Relaxed structures: Sn5Pb4Si3

Biaxial strain was applied to Sn5Pb4Si3 in the (11-20) plane. Positive strain is tensile. Indices refer to the conventional cell of the ordered crystal (P3m1). The atoms and the rest of the lattice relaxed, so that the only stress is the imposed one.

Sn5Pb4Si3 (P3m1), -1.5% biaxial strain in the (11-20) plane, relaxed in r2SCAN (VASP):
{"group": "Cm", "cell": {"a": 7.692, "b": 4.559, "c": 22.202, "beta": 90.0}, "sites": [["Pb", "2a", 0.0031, 0, 0.4822], ["Pb", "2a", 0.1631, 0.5, 0.9782], ["Pb", "2a", 0.1656, 0.5, 0.8446], ["Pb", "2a", 0.4998, 0.5, 0.6871], ["Si", "2a", 0.0018, 0, 0.8083], ["Si", "2a", 0.0027, 0, 0.1465], ["Si", "2a", 0.1635, 0.5, 0.6497], ["Sn", "2a", 0.001, 0, 0.0296], ["Sn", "2a", 0.0021, 0, 0.3527], ["Sn", "2a", 0.1652, 0.5, 0.3077], ["Sn", "2a", 0.1652, 0.5, 0.5334], ["Sn", "2a", 0.167, 0.5, 0.1801]]}

Sn5Pb4Si3 (P3m1), -1.5% biaxial strain in the (11-20) plane, relaxed in PBEsol (VASP):
{"group": "Cm", "cell": {"a": 7.645, "b": 4.541, "c": 22.148, "beta": 90.0}, "sites": [["Pb", "2a", 0.0003, 0, 0.6872], ["Pb", "2a", 0.003, 0, 0.4819], ["Pb", "2a", 0.164, 0.5, 0.9775], ["Pb", "2a", 0.1651, 0.5, 0.8439], ["Si", "2a", 0.0019, 0, 0.8082], ["Si", "2a", 0.0024, 0, 0.1469], ["Si", "2a", 0.1633, 0.5, 0.6504], ["Sn", "2a", 0.002, 0, 0.3526], ["Sn", "2a", 0.0024, 0, 0.0302], ["Sn", "2a", 0.1648, 0.5, 0.3072], ["Sn", "2a", 0.1649, 0.5, 0.5341], ["Sn", "2a", 0.1659, 0.5, 0.1798]]}

Sn5Pb4Si3 (P3m1), +1.5% biaxial strain in the (11-20) plane, relaxed in r2SCAN (VASP):
{"group": "Cm", "cell": {"a": 7.926, "b": 4.464, "c": 22.878, "beta": 90.0}, "sites": [["Pb", "2a", 0.0019, 0, 0.5184], ["Pb", "2a", 0.3312, 0, 0.0217], ["Pb", "2a", 0.3321, 0, 0.1551], ["Pb", "2a", 0.4995, 0.5, 0.3128], ["Si", "2a", 0.0012, 0, 0.1929], ["Si", "2a", 0.0024, 0, 0.8538], ["Si", "2a", 0.3304, 0, 0.3514], ["Sn", "2a", 0.0018, 0, 0.647], ["Sn", "2a", 0.002, 0, 0.969], ["Sn", "2a", 0.3314, 0, 0.466], ["Sn", "2a", 0.3322, 0, 0.6928], ["Sn", "2a", 0.3338, 0, 0.8191]]}

Sn5Pb4Si3 (P3m1), +1.5% biaxial strain in the (11-20) plane, relaxed in PBEsol (VASP):
{"group": "Cm", "cell": {"a": 7.878, "b": 4.432, "c": 22.822, "beta": 90.0}, "sites": [["Pb", "2a", 0.0019, 0, 0.5188], ["Pb", "2a", 0.3317, 0, 0.0225], ["Pb", "2a", 0.3328, 0, 0.1557], ["Pb", "2a", 0.4995, 0.5, 0.3127], ["Si", "2a", 0.0018, 0, 0.8533], ["Si", "2a", 0.0022, 0, 0.1932], ["Si", "2a", 0.3302, 0, 0.3511], ["Sn", "2a", 0.0015, 0, 0.647], ["Sn", "2a", 0.0023, 0, 0.9681], ["Sn", "2a", 0.3314, 0, 0.4653], ["Sn", "2a", 0.3317, 0, 0.6932], ["Sn", "2a", 0.333, 0, 0.8191]]}

Sn5Pb4Si3 (P3m1), +3% biaxial strain in the (11-20) plane, relaxed in r2SCAN (VASP):
{"group": "Cm", "cell": {"a": 8.043, "b": 4.429, "c": 23.216, "beta": 90.0}, "sites": [["Pb", "2a", 0.0032, 0, 0.5185], ["Pb", "2a", 0.3301, 0, 0.0216], ["Pb", "2a", 0.3313, 0, 0.1553], ["Pb", "2a", 0.4991, 0.5, 0.3129], ["Si", "2a", 0.0022, 0, 0.1936], ["Si", "2a", 0.0036, 0, 0.8538], ["Si", "2a", 0.3282, 0, 0.352], ["Sn", "2a", 0.0036, 0, 0.6469], ["Sn", "2a", 0.0038, 0, 0.9681], ["Sn", "2a", 0.3297, 0, 0.4657], ["Sn", "2a", 0.3315, 0, 0.6929], ["Sn", "2a", 0.3338, 0, 0.8187]]}

Sn5Pb4Si3 (P3m1), +3% biaxial strain in the (11-20) plane, relaxed in PBEsol (VASP):
{"group": "Cm", "cell": {"a": 7.994, "b": 4.385, "c": 23.159, "beta": 90.0}, "sites": [["Pb", "2a", 0.0032, 0, 0.519], ["Pb", "2a", 0.3308, 0, 0.0225], ["Pb", "2a", 0.3316, 0, 0.156], ["Pb", "2a", 0.4991, 0.5, 0.3128], ["Si", "2a", 0.0033, 0, 0.8533], ["Si", "2a", 0.0035, 0, 0.194], ["Si", "2a", 0.3275, 0, 0.3516], ["Sn", "2a", 0.0035, 0, 0.6469], ["Sn", "2a", 0.0051, 0, 0.9671], ["Sn", "2a", 0.3291, 0, 0.4648], ["Sn", "2a", 0.3306, 0, 0.6934], ["Sn", "2a", 0.3327, 0, 0.8186]]}

Sn5Pb4Si3 (P3m1), +3% biaxial strain in the (11-20) plane, other dimensions held, relaxed in r2SCAN (VASP):
{"group": "Cm", "cell": {"a": 8.043, "b": 4.508, "c": 23.216, "beta": 90.0}, "sites": [["Pb", "2a", 0.002, 0, 0.5183], ["Pb", "2a", 0.3312, 0, 0.0211], ["Pb", "2a", 0.3319, 0, 0.1553], ["Pb", "2a", 0.4992, 0.5, 0.3131], ["Si", "2a", 0.0012, 0, 0.1934], ["Si", "2a", 0.0024, 0, 0.8538], ["Si", "2a", 0.33, 0, 0.3521], ["Sn", "2a", 0.0024, 0, 0.6471], ["Sn", "2a", 0.0025, 0, 0.9685], ["Sn", "2a", 0.3309, 0, 0.4661], ["Sn", "2a", 0.3324, 0, 0.6925], ["Sn", "2a", 0.3339, 0, 0.8188]]}

Sn5Pb4Si3 (P3m1), +3% biaxial strain in the (11-20) plane, other dimensions held, relaxed in PBEsol (VASP):
{"group": "Cm", "cell": {"a": 7.994, "b": 4.481, "c": 23.159, "beta": 90.0}, "sites": [["Pb", "2a", 0.002, 0, 0.5186], ["Pb", "2a", 0.3319, 0, 0.0218], ["Pb", "2a", 0.3322, 0, 0.1559], ["Pb", "2a", 0.4991, 0.5, 0.3131], ["Si", "2a", 0.0018, 0, 0.1937], ["Si", "2a", 0.002, 0, 0.8533], ["Si", "2a", 0.3298, 0, 0.3518], ["Sn", "2a", 0.002, 0, 0.6471], ["Sn", "2a", 0.0028, 0, 0.9677], ["Sn", "2a", 0.3312, 0, 0.4655], ["Sn", "2a", 0.332, 0, 0.6928], ["Sn", "2a", 0.3332, 0, 0.8187]]}
